Relaxed structures from a DFT study of Hf on Si's site in GeSi (F-43m); ordered model, neutral

They can include metastable forms, forms that only their symmetry keeps from distorting, and reference structures, such as a clean host or a free molecule. Many lattices were held, and may come from another functional.

A supercell with the defect (32 Ge, 1 Hf and 31 Si atoms), relaxed in r2SCAN:
64
Lattice="0 11.1066 0 -11.1066 0 0 0 0 11.1066" pbc="T T T"
Hf -9.729 1.398 1.377
Si -4.175 1.398 1.378
Si -6.921 4.205 1.375
Si -1.429 4.205 1.381
Si -9.729 6.951 1.377
Si -4.176 6.951 1.377
Si -6.921 9.697 1.381
Si -1.43 9.697 1.374
Ge -2.788 0.011 2.765
Ge -5.563 2.785 2.765
Ge -8.342 5.564 2.765
Ge -2.805 5.581 2.766
Ge -5.546 8.322 2.766
Ge -0.009 8.339 2.765
Ge -0.116 2.892 2.872
Ge -8.235 11.011 2.872
Si -6.921 1.395 4.185
Si -1.43 1.401 4.185
Si -9.732 4.205 4.185
Si -4.177 4.174 4.154
Si -6.953 6.95 4.154
Si -1.399 6.952 4.154
Si -9.725 9.697 4.185
Si -4.174 9.728 4.154
Ge -0.009 0.011 5.544
Ge -8.341 2.785 5.544
Ge -5.564 5.563 5.542
Ge -2.787 8.34 5.542
Ge -5.546 0.009 5.56
Ge -2.804 2.787 5.56
Ge -0.011 5.58 5.56
Ge -8.34 8.322 5.56
Si -9.729 1.398 6.931
Si -4.176 1.399 6.931
Si -6.953 4.175 6.93
Si -1.398 4.174 6.932
Si -9.729 6.951 6.931
Si -4.176 6.951 6.93
Si -6.953 9.728 6.932
Si -1.399 9.728 6.93
Ge -8.342 0.011 8.318
Ge -2.805 0.009 8.302
Ge -5.546 2.787 8.302
Ge -0.009 2.785 8.319
Ge -8.34 5.581 8.302
Ge -2.787 5.563 8.319
Ge -5.564 8.34 8.319
Ge -0.012 8.322 8.302
Si -6.921 1.401 9.677
Si -1.429 1.394 9.677
Si -9.725 4.205 9.677
Si -4.174 4.174 9.708
Si -1.399 6.95 9.708
Si -6.953 6.952 9.708
Si -9.732 9.697 9.677
Si -4.177 9.728 9.708
Ge -8.234 2.892 10.99
Ge -0.116 11.01 10.99
Ge -5.563 0.011 11.097
Ge -2.788 2.785 11.097
Ge -5.546 5.58 11.095
Ge -0.009 5.564 11.097
Ge -8.342 8.339 11.097
Ge -2.805 8.322 11.095

A supercell with the defect (108 Ge, 1 Hf and 107 Si atoms), relaxed in r2SCAN:
216
Lattice="0 16.6599 0 -16.6599 0 0 0 0 16.6599" pbc="T T T"
Ge -11.103 0.001 0.001
Ge -5.555 -0.001 -0.001
Ge -8.328 2.778 -0.001
Ge -2.779 2.776 0.001
Ge -11.077 5.582 -0.001
Ge -5.555 5.556 -0.001
Ge 0.001 5.556 0.001
Ge -13.882 8.332 -0.001
Ge -2.778 8.332 -0.001
Ge -11.104 11.105 -0.001
Ge -0.001 11.105 -0.001
Ge -13.884 13.881 0.001
Ge -8.327 13.882 -0.001
Ge -2.805 13.855 -0.001
Hf -15.272 1.388 1.389
Si -9.715 1.388 1.389
Si -4.169 1.388 1.389
Si -12.458 4.202 1.384
Si -6.942 4.166 1.389
Si -1.426 4.202 1.393
Si -15.272 6.945 1.389
Si -9.701 6.959 1.391
Si -4.183 6.959 1.386
Si -12.494 9.718 1.389
Si -6.942 9.718 1.389
Si -1.39 9.718 1.389
Si -15.272 12.491 1.389
Si -9.701 12.477 1.386
Si -4.183 12.477 1.391
Si -12.458 15.234 1.393
Si -1.426 15.234 1.384
Si -6.942 15.27 1.389
Ge -8.328 -0.001 2.777
Ge -2.779 0.001 2.775
Ge -11.103 2.776 2.775
Ge -5.555 2.778 2.777
Ge -13.884 5.556 2.775
Ge -8.327 5.556 2.777
Ge -2.805 5.582 2.777
Ge -11.104 8.332 2.777
Ge -5.561 8.338 2.779
Ge -0.001 8.332 2.777
Ge -13.882 11.105 2.777
Ge -8.322 11.099 2.779
Ge -2.778 11.105 2.777
Ge -11.077 13.855 2.777
Ge -5.555 13.882 2.777
Ge 0.001 13.881 2.775
Ge -0.109 2.886 2.886
Ge -13.773 16.551 2.886
Si -12.458 1.384 4.202
Si -6.942 1.388 4.167
Si -1.426 1.392 4.202
Si -15.276 4.202 4.202
Si -9.717 4.165 4.165
Si -4.169 4.167 4.167
Si -12.495 6.942 4.165
Si -6.942 6.943 4.167
Si -1.391 6.945 4.167
Si -15.272 9.718 4.167
Si -9.717 9.718 4.167
Si -4.167 9.718 4.167
Si -12.493 12.49 4.167
Si -6.942 12.493 4.167
Si -1.389 12.493 4.165
Si -15.268 15.234 4.202
Si -9.715 15.269 4.167
Si -4.166 15.271 4.165
Ge -11.077 0 5.582
Ge -5.555 -0.001 5.555
Ge 0.001 0.001 5.556
Ge -13.884 2.776 5.556
Ge -8.327 2.778 5.555
Ge -2.805 2.777 5.582
Ge -11.107 5.553 5.553
Ge -5.554 5.556 5.555
Ge 0 5.582 5.582
Ge -13.882 8.332 5.555
Ge -8.33 8.33 5.555
Ge -2.778 8.332 5.555
Ge -11.104 11.106 5.555
Ge -5.553 11.107 5.555
Ge -0.001 11.105 5.555
Ge -13.882 13.855 5.582
Ge -8.328 13.881 5.555
Ge -2.776 13.884 5.553
Si -15.272 1.388 6.945
Si -12.495 4.165 6.943
Si -6.942 4.167 6.943
Si -1.391 4.167 6.946
Si -9.719 6.941 6.942
Si -4.166 6.942 6.943
Si -12.493 9.718 6.943
Si -6.942 9.718 6.942
Si -1.391 9.718 6.943
Si -9.718 12.494 6.943
Si -4.165 12.495 6.942
Si -12.493 15.269 6.946
Si -6.942 15.269 6.943
Si -1.389 15.271 6.943
Si -9.701 1.39 6.96
Si -4.183 1.386 6.96
Si -15.27 6.959 6.96
Si -15.274 12.477 6.96
Ge -13.882 -0.001 8.331
Ge -2.778 -0.001 8.332
Ge -11.104 2.778 8.332
Ge -5.561 2.78 8.338
Ge -0.001 2.778 8.331
Ge -13.882 5.556 8.332
Ge -8.33 5.555 8.329
Ge -2.778 5.556 8.331
Ge -11.105 8.33 8.329
Ge -5.553 8.331 8.33
Ge -0.002 8.338 8.338
Ge -13.88 11.099 8.338
Ge -8.329 11.107 8.33
Ge -2.778 11.107 8.329
Ge -11.104 13.881 8.331
Ge -5.553 13.882 8.329
Ge -0.001 13.882 8.332
Ge -8.322 16.658 8.338
Si -12.494 1.388 9.719
Si -6.942 1.388 9.719
Si -1.39 1.388 9.719
Si -15.272 4.166 9.719
Si -9.717 4.167 9.718
Si -4.167 4.167 9.719
Si -12.493 6.943 9.718
Si -6.942 6.942 9.719
Si -1.391 6.943 9.719
Si -15.272 9.718 9.719
Si -9.718 9.718 9.719
Si -4.166 9.718 9.719
Si -12.493 12.493 9.719
Si -6.942 12.494 9.719
Si -1.391 12.493 9.718
Si -15.272 15.27 9.719
Si -9.717 15.269 9.719
Si -4.167 15.269 9.718
Ge -11.104 -0.001 11.104
Ge -0.001 -0.001 11.105
Ge -13.882 2.778 11.105
Ge -8.322 2.78 11.098
Ge -2.778 2.778 11.104
Ge -11.104 5.556 11.105
Ge -5.553 5.555 11.107
Ge -0.001 5.556 11.104
Ge -13.88 8.338 11.098
Ge -8.329 8.331 11.106
Ge -2.778 8.33 11.107
Ge -11.105 11.107 11.107
Ge -5.553 11.107 11.106
Ge -0.002 11.099 11.098
Ge -13.882 13.882 11.104
Ge -8.33 13.882 11.107
Ge -2.778 13.881 11.105
Ge -5.561 16.658 11.098
Si -15.272 1.388 12.492
Si -9.701 1.386 12.477
Si -4.183 1.39 12.477
Si -12.493 4.167 12.491
Si -6.942 4.167 12.494
Si -1.389 4.165 12.494
Si -9.718 6.942 12.495
Si -4.165 6.941 12.496
Si -15.274 6.959 12.477
Si -12.493 9.718 12.494
Si -6.942 9.718 12.495
Si -1.391 9.718 12.494
Si -15.27 12.477 12.477
Si -9.719 12.495 12.496
Si -4.166 12.494 12.495
Si -12.495 15.271 12.494
Si -6.942 15.269 12.494
Si -1.391 15.269 12.491
Ge -13.884 0.001 13.88
Ge -8.327 -0.001 13.881
Ge -2.805 0 13.854
Ge -11.077 2.777 13.854
Ge -5.555 2.778 13.881
Ge 0.001 2.776 13.88
Ge -13.882 5.582 13.854
Ge -8.328 5.556 13.881
Ge -2.776 5.553 13.883
Ge -11.104 8.332 13.881
Ge -5.553 8.33 13.881
Ge -0.001 8.332 13.881
Ge -13.882 11.105 13.881
Ge -8.33 11.107 13.881
Ge -2.778 11.106 13.881
Ge -11.107 13.884 13.883
Ge -5.554 13.881 13.881
Ge 0 13.855 13.854
Si -12.458 1.392 15.235
Si -1.426 1.384 15.235
Si -15.268 4.202 15.235
Si -15.276 15.234 15.235
Si -6.942 1.388 15.27
Si -9.715 4.167 15.27
Si -4.166 4.165 15.272
Si -12.493 6.945 15.27
Si -6.942 6.943 15.27
Si -1.389 6.942 15.272
Si -15.272 9.718 15.27
Si -9.717 9.718 15.27
Si -4.167 9.718 15.27
Si -12.495 12.493 15.272
Si -6.942 12.493 15.27
Si -1.391 12.49 15.27
Si -9.717 15.271 15.272
Si -4.169 15.269 15.27
Ge -13.773 2.886 16.55
Ge -0.109 16.551 16.55
Ge -8.322 8.338 16.657
Ge -5.561 11.099 16.657

A supercell with the defect (32 Ge, 1 Hf and 31 Si atoms), relaxed in HSE06 with r2SCAN's correction to the forces for the k-mesh:
64
Lattice="0 11.0927 0 -11.0927 0 0 0 0 11.0927" pbc="T T T"
Ge -5.544 0.002 0.001
Ge -2.773 2.773 0
Ge -11.09 5.548 0.001
Ge -8.32 8.319 0
Hf -9.705 1.388 1.385
Si -4.16 1.386 1.387
Si -6.901 4.192 1.386
Si -1.418 4.191 1.39
Si -9.707 6.933 1.387
Si -4.16 6.933 1.387
Si -6.902 9.674 1.39
Si -1.42 9.672 1.386
Ge -2.774 0.001 2.771
Ge -5.544 2.773 2.771
Ge -8.32 5.548 2.771
Ge -2.79 5.565 2.773
Ge -11.091 8.319 2.772
Ge -5.528 8.303 2.773
Ge -0.108 2.881 2.883
Ge -8.212 10.985 2.882
Si -6.902 1.383 4.192
Si -1.42 1.387 4.193
Si -9.709 4.191 4.192
Si -4.161 4.159 4.16
Si -6.934 6.931 4.16
Si -1.387 6.933 4.16
Si -9.705 9.673 4.193
Si -4.16 9.706 4.16
Ge -11.091 0.001 5.547
Ge -8.32 2.773 5.547
Ge -5.546 5.546 5.545
Ge -2.772 8.321 5.545
Ge -5.528 0 5.564
Ge -2.79 2.775 5.563
Ge 0 5.564 5.564
Ge -8.318 8.302 5.564
Si -9.707 1.386 6.934
Si -4.16 1.387 6.934
Si -6.934 4.159 6.933
Si -1.387 4.158 6.935
Si -9.707 6.933 6.934
Si -4.161 6.932 6.934
Si -6.934 9.706 6.935
Si -1.387 9.706 6.933
Ge -8.32 0.002 8.318
Ge -2.79 0 8.301
Ge -11.09 2.773 8.318
Ge -5.528 2.775 8.301
Ge -2.772 5.546 8.319
Ge -8.318 5.566 8.301
Ge -5.546 8.321 8.319
Ge -0.001 8.302 8.302
Si -6.901 1.388 9.674
Si -1.418 1.383 9.676
Si -9.704 4.191 9.675
Si -4.159 4.158 9.708
Si -6.934 6.933 9.707
Si -1.387 6.93 9.707
Si -9.709 9.673 9.675
Si -4.162 9.706 9.707
Ge -8.206 2.885 10.981
Ge -0.108 10.983 10.985
Ge -5.527 5.565 11.091
Ge -2.79 8.302 11.091

A supercell with the defect (32 Ge, 1 Hf and 31 Si atoms), relaxed in PBEsol with r2SCAN's correction to the forces for the k-mesh:
64
Lattice="0 11.1205 0 -11.1205 0 0 0 0 11.1205" pbc="T T T"
Ge -5.559 0.002 0.001
Ge -2.781 2.779 0.001
Ge -11.119 5.562 0.001
Ge -8.341 8.34 0.001
Hf -9.731 1.389 1.391
Si -4.171 1.389 1.391
Si -6.92 4.2 1.39
Si -1.421 4.2 1.391
Si -9.731 6.95 1.391
Si -4.171 6.95 1.391
Si -6.92 9.699 1.391
Si -1.421 9.699 1.39
Ge -2.781 0.002 2.778
Ge -5.559 2.779 2.778
Ge -8.341 5.562 2.778
Ge -2.797 5.578 2.781
Ge -11.119 8.34 2.778
Ge -5.542 8.324 2.781
Ge -0.102 2.883 2.882
Ge -8.238 11.019 2.882
Si -6.92 1.389 4.201
Si -1.421 1.39 4.201
Si -9.732 4.2 4.201
Si -4.172 4.169 4.17
Si -6.952 6.949 4.17
Si -1.39 6.951 4.17
Si -9.73 9.699 4.201
Si -4.17 9.731 4.17
Ge -11.119 0.002 5.561
Ge -5.542 -0.001 5.577
Ge -8.341 2.779 5.561
Ge -2.797 2.782 5.577
Ge -5.56 5.561 5.559
Ge -0.001 5.578 5.577
Ge -8.339 8.324 5.577
Ge -2.779 8.341 5.559
Si -6.952 4.169 6.95
Si -1.39 9.731 6.95
Si -9.731 1.389 6.951
Si -4.171 1.389 6.951
Si -1.39 4.169 6.952
Si -9.731 6.95 6.951
Si -4.171 6.95 6.951
Si -6.952 9.731 6.952
Ge -8.341 0.002 8.339
Ge -2.797 -0.001 8.323
Ge -11.119 2.779 8.339
Ge -5.542 2.782 8.323
Ge -8.339 5.578 8.323
Ge -2.779 5.561 8.34
Ge -5.56 8.341 8.34
Ge -0.001 8.324 8.323
Si -6.92 1.39 9.701
Si -1.421 1.389 9.701
Si -9.73 4.2 9.701
Si -4.17 4.169 9.732
Si -1.39 6.949 9.732
Si -6.952 6.951 9.732
Si -9.732 9.699 9.701
Si -4.172 9.731 9.732
Ge -8.238 2.883 11.018
Ge -0.102 11.019 11.018
Ge -5.542 5.578 11.119
Ge -2.797 8.324 11.119
